Relaxed structures: LiSbTe2

Films of LiSbTe2 with (11-20) faces were cut to different thicknesses. Each has the bulk's composition, and bare surfaces. Indices refer to the conventional cell of the ordered crystal (R-3m). The in-plane lattice was held at the bulk's, and all atoms relaxed.

The (11-20) surface of LiSbTe2 (R-3m), 4.3 Å film, relaxed in PBEsol (VASP):
8
Lattice="7.3456 0.0009 0 -2.4873 6.972 0 0 0 15.1368" pbc="T T F"
Te 1.201 1.857 6.512
Te 3.657 5.116 6.512
Sb 3.673 0 6.741
Li -1.244 3.486 7.028
Li 0 0 8.108
Sb 2.429 3.486 8.396
Te 4.901 1.63 8.625
Te -0.043 5.343 8.625

The (11-20) surface of LiSbTe2 (R-3m), 6.4 Å film, relaxed in PBEsol (VASP):
12
Lattice="7.3456 0.0009 0 -2.4873 6.972 0 0 0 17.2736" pbc="T T F"
Sb 3.673 0 6.57
Te 1.128 1.688 6.613
Li -1.244 3.486 6.593
Te 3.73 5.285 6.613
Li 0 0 8.637
Te 4.88 1.697 8.637
Sb 2.429 3.486 8.637
Te -0.022 5.275 8.637
Sb 3.673 0 10.704
Te 1.128 1.688 10.661
Li -1.244 3.486 10.681
Te 3.73 5.285 10.661

The (11-20) surface of LiSbTe2 (R-3m), 8.5 Å film, relaxed in PBEsol (VASP):
16
Lattice="7.3456 0.0009 0 -2.4873 6.972 0 0 0 19.4104" pbc="T T F"
Te 1.197 1.788 6.372
Te 3.662 5.184 6.372
Sb 3.673 0 6.774
Li -1.244 3.486 6.815
Li 0 0 8.071
Sb 2.429 3.486 8.289
Te 4.946 1.721 8.624
Te -0.087 5.252 8.624
Te 1.156 1.766 10.786
Te 3.702 5.207 10.786
Sb 3.673 0 11.121
Li -1.244 3.486 11.34
Li 0 0 12.595
Sb 2.429 3.486 12.637
Te 4.905 1.698 13.039
Te -0.047 5.274 13.039
